Relaxed structures: Ta3B4

In Ta3B4, one B atom in 20 (9-fold site) was replaced by O, Cl or Se. All runs used one cell of 35 atoms, in which the atoms and the lattice relaxed.

O substituting for B (9-fold site) in Ta3B4 (Immm), 1 in 20, relaxed in r2SCAN:
35
Lattice="6.2745 -3.2586 0 3.1388 6.5203 0 -4.7067 -1.6308 7.1079" pbc="T T T"
Ta 0 0 0.035
Ta 3.14 -0.016 0.043
Ta 6.263 0.009 0
Ta 3.15 3.253 0
Ta 6.274 3.278 0.043
B 1.56 1.597 0.894
B 4.707 1.631 0.933
B 7.853 1.664 0.894
B 4.714 -1.621 0.96
B 4.699 4.883 0.96
B 3.137 -1.629 1.922
B -0.002 1.626 1.914
B 3.14 1.616 1.878
B 6.273 1.646 1.878
B 3.141 4.895 1.914
Ta 1.569 3.26 2.432
Ta 4.712 -3.248 2.672
Ta 1.562 -0.011 2.672
Ta 4.695 0.013 2.678
Ta 4.718 3.249 2.678
O 1.569 3.26 4.368
Ta -0.021 -1.666 4.524
Ta 3.137 -1.629 4.519
Ta 0.021 1.666 4.524
Ta 3.122 1.669 4.528
Ta 0.017 4.852 4.528
B -1.562 -0.04 5.248
B 1.562 0.04 5.248
B 1.559 -3.266 5.26
B 4.715 0.007 5.26
B -3.128 -0.018 6.205
B 0 0 6.209
B 3.128 0.018 6.205
B 0.053 -3.263 6.298
B -0.053 3.263 6.298

O substituting for B (9-fold site) in Ta3B4 (Immm), 1 in 20, relaxed in PBEsol:
35
Lattice="6.2494 -3.2431 0 3.126 6.4887 0 -4.6877 -1.6228 7.0907" pbc="T T T"
Ta 0 0 0.035
Ta 3.127 -0.015 0.041
Ta 6.239 0.008 0.001
Ta 3.136 3.238 0.001
Ta 6.248 3.261 0.041
B 1.555 1.589 0.894
B 4.688 1.623 0.93
B 7.821 1.657 0.894
B 4.694 -1.613 0.958
B 4.681 4.859 0.958
B 3.125 -1.622 1.918
B -0.002 1.617 1.908
B 3.128 1.608 1.874
B 6.248 1.638 1.874
B 3.128 4.871 1.908
Ta 1.563 3.244 2.434
Ta 4.693 -3.232 2.666
Ta 1.556 -0.011 2.666
Ta 4.677 0.012 2.671
Ta 4.699 3.234 2.671
O 1.563 3.244 4.375
Ta -0.025 -1.661 4.51
Ta 3.125 -1.622 4.503
Ta 0.025 1.661 4.51
Ta 3.106 1.664 4.514
Ta 0.02 4.825 4.514
B 1.557 -3.252 5.245
B -1.555 -0.033 5.234
B 1.555 0.033 5.234
B 4.693 0.008 5.245
B -3.114 -0.018 6.189
B 0 0 6.194
B 3.114 0.018 6.189
B 0.052 -3.248 6.28
B -0.052 3.248 6.28

Cl substituting for B (9-fold site) in Ta3B4 (Immm), 1 in 20, relaxed in r2SCAN:
35
Lattice="6.3356 -3.291 0 3.1682 6.5826 0 -4.7519 -1.6458 7.1468" pbc="T T T"
Ta 0 0 0.039
Ta 3.172 -0.013 0.054
Ta 6.332 3.305 0.054
B 1.574 1.595 0.886
B 4.752 1.646 0.932
B 7.93 1.696 0.886
B 4.764 -1.641 0.967
B 4.739 4.932 0.967
B 3.168 -1.645 1.923
B -0.005 1.629 1.919
B 3.181 1.621 1.878
B 6.322 1.67 1.878
B 3.174 4.954 1.919
Ta 1.584 3.291 2.357
Ta 4.749 -3.283 2.674
Ta 1.587 -0.008 2.674
Ta 4.745 0 2.675
Ta 4.758 3.291 2.675
Ta 0.064 -1.585 4.528
Ta -0.064 1.585 4.528
Ta 3.237 1.593 4.537
Cl 1.584 3.291 4.541
Ta -0.069 4.99 4.537
Ta 3.168 -1.645 4.553
B 1.556 -3.278 5.299
B -1.594 -0.049 5.285
B 1.594 0.049 5.285
B 4.78 -0.013 5.299
B -3.163 -0.013 6.243
B 3.163 0.013 6.243
B 0 0 6.257
B 0.099 -3.297 6.36
B -0.099 3.297 6.36
Ta 1.567 -1.631 7.142
Ta -1.567 1.631 7.142

Cl substituting for B (9-fold site) in Ta3B4 (Immm), 1 in 20, relaxed in PBEsol:
35
Lattice="6.3076 -3.2733 0 3.1544 6.5478 0 -4.731 -1.6372 7.1262" pbc="T T T"
Ta 0 0 0.037
Ta 3.158 -0.013 0.052
Ta 6.304 3.287 0.052
B 1.568 1.588 0.888
B 4.731 1.637 0.929
B 7.894 1.686 0.888
B 4.742 -1.631 0.964
B 4.72 4.906 0.964
B 3.154 -1.637 1.918
B -0.004 1.621 1.911
B 3.166 1.614 1.872
B 6.296 1.661 1.872
B 3.159 4.927 1.911
Ta 1.577 3.274 2.372
Ta 4.727 -3.265 2.665
Ta 1.581 -0.009 2.665
Ta 4.725 0.001 2.666
Ta 4.737 3.274 2.666
Ta 0.058 -1.583 4.51
Ta 3.154 -1.637 4.533
Ta -0.058 1.583 4.51
Ta 3.218 1.59 4.519
Ta -0.063 4.958 4.519
Cl 1.577 3.274 4.557
B 1.555 -3.261 5.281
B -1.586 -0.042 5.271
B 1.586 0.042 5.271
B 4.753 -0.012 5.281
B -3.148 -0.012 6.224
B 0 0 6.237
B 3.148 0.012 6.224
B 0.095 -3.279 6.336
B -0.095 3.279 6.336
Ta 1.562 -1.624 7.123
Ta -1.562 1.624 7.123

Se substituting for B (9-fold site) in Ta3B4 (Immm), 1 in 20, relaxed in r2SCAN:
35
Lattice="6.3804 -3.3124 0 3.1926 6.6293 0 -4.7865 -1.6585 7.0349" pbc="T T T"
Ta 0 0 0.021
Ta 3.199 0.033 0.029
Ta 6.374 3.284 0.029
B 4.796 -1.653 0.909
B 1.59 1.646 0.892
B 4.787 1.658 0.901
B 7.983 1.671 0.892
B 4.777 4.97 0.909
B 3.19 -1.656 1.876
B 0.009 1.649 1.899
B 3.198 1.66 1.888
B 6.375 1.657 1.888
B 3.184 4.98 1.899
Ta 1.596 3.315 2.509
Ta 4.775 -3.31 2.598
Ta 1.605 -0.002 2.598
Ta 4.784 -0.005 2.592
Ta 4.789 3.322 2.592
Ta 3.19 -1.656 4.443
Ta 0.088 -1.584 4.41
Ta -0.088 1.584 4.41
Ta 3.273 1.586 4.415
Ta 6.3 1.731 4.415
Se 1.596 3.315 5.014
B 1.616 -3.291 5.162
B -1.611 -0.013 5.165
B 1.611 0.013 5.165
B 4.764 -0.022 5.162
B -3.175 0.001 6.138
B 0 0 6.138
B 3.175 -0.001 6.138
B 0.217 -3.306 6.214
B -0.217 3.306 6.214
Ta 1.604 -1.643 7.033
Ta -1.604 1.643 7.033

Se substituting for B (9-fold site) in Ta3B4 (Immm), 1 in 20, relaxed in PBEsol:
35
Lattice="6.3542 -3.2952 0 3.1798 6.5956 0 -4.767 -1.6502 7.0212" pbc="T T T"
Ta 0 0 0.02
Ta 3.185 0.026 0.027
Ta 6.349 3.275 0.027
B 4.775 -1.645 0.912
B 1.584 1.636 0.892
B 4.767 1.65 0.901
B 7.951 1.665 0.892
B 4.759 4.945 0.912
B 3.177 -1.648 1.875
B 0.008 1.641 1.894
B 3.185 1.65 1.882
B 6.349 1.651 1.882
B 3.172 4.955 1.894
Ta 1.59 3.298 2.506
Ta 4.756 -3.294 2.595
Ta 1.599 -0.002 2.595
Ta 4.765 -0.005 2.589
Ta 4.769 3.306 2.589
Ta 0.085 -1.576 4.401
Ta 3.177 -1.648 4.43
Ta -0.085 1.576 4.401
Ta 3.258 1.579 4.405
Ta 6.276 1.722 4.405
Se 1.59 3.298 5.002
B 1.608 -3.273 5.151
B -1.605 -0.013 5.157
B 1.605 0.013 5.157
B 4.746 -0.022 5.151
B -3.164 0.001 6.125
B 0 0 6.126
B 3.164 -0.001 6.125
B 0.205 -3.29 6.2
B -0.205 3.29 6.2
Ta 1.598 -1.637 7.02
Ta -1.598 1.637 7.02
